Relaxed structures: HfNb2CN2

A uniaxial stress strained HfNb2CN2 along [010]. Positive strain is tensile. Indices refer to the conventional cell of the ordered crystal (Imm2). The atoms and the rest of the lattice relaxed, so that the only stress is the imposed one.

HfNb2CN2 (Imm2), -2.4% uniaxial strain along [010], relaxed in PBEsol (VASP):
{"group": "Imm2", "cell": {"a": 3.142, "b": 4.296, "c": 9.648}, "sites": [["C", "2a", 0, 0, 0.9971], ["Hf", "2b", 0, 0.5, 0.3362], ["N", "2a", 0, 0, 0.3321], ["N", "2a", 0, 0, 0.672], ["Nb", "2b", 0, 0.5, 0.0083], ["Nb", "2b", 0, 0.5, 0.6543]]}

HfNb2CN2 (Imm2), -1.2% uniaxial strain along [010], relaxed in PBEsol (VASP):
{"group": "Imm2", "cell": {"a": 3.139, "b": 4.349, "c": 9.612}, "sites": [["C", "2a", 0, 0, 0.9975], ["Hf", "2b", 0, 0.5, 0.3359], ["N", "2a", 0, 0, 0.3325], ["N", "2a", 0, 0, 0.6714], ["Nb", "2b", 0, 0.5, 0.0076], ["Nb", "2b", 0, 0.5, 0.6551]]}

HfNb2CN2 (Imm2), +1.2% uniaxial strain along [010], relaxed in PBEsol (VASP):
{"group": "Imm2", "cell": {"a": 3.132, "b": 4.455, "c": 9.535}, "sites": [["C", "2a", 0, 0, 0.9986], ["Hf", "2b", 0, 0.5, 0.3353], ["N", "2a", 0, 0, 0.3327], ["N", "2a", 0, 0, 0.6704], ["Nb", "2b", 0, 0.5, 0.0062], ["Nb", "2b", 0, 0.5, 0.6568]]}

HfNb2CN2 (Imm2), +2.4% uniaxial strain along [010], relaxed in PBEsol (VASP):
{"group": "Imm2", "cell": {"a": 3.128, "b": 4.508, "c": 9.506}, "sites": [["C", "2a", 0, 0, 0.9991], ["Hf", "2b", 0, 0.5, 0.3351], ["N", "2a", 0, 0, 0.3329], ["N", "2a", 0, 0, 0.6698], ["Nb", "2b", 0, 0.5, 0.0055], ["Nb", "2b", 0, 0.5, 0.6575]]}

HfNb2CN2 (Imm2), +2.4% uniaxial strain along [010], other dimensions held, relaxed in PBEsol (VASP):
{"group": "Imm2", "cell": {"a": 3.136, "b": 4.508, "c": 9.573}, "sites": [["C", "2a", 0, 0, 0.9989], ["Hf", "2b", 0, 0.5, 0.3353], ["N", "2a", 0, 0, 0.3328], ["N", "2a", 0, 0, 0.6702], ["Nb", "2b", 0, 0.5, 0.006], ["Nb", "2b", 0, 0.5, 0.6568]]}
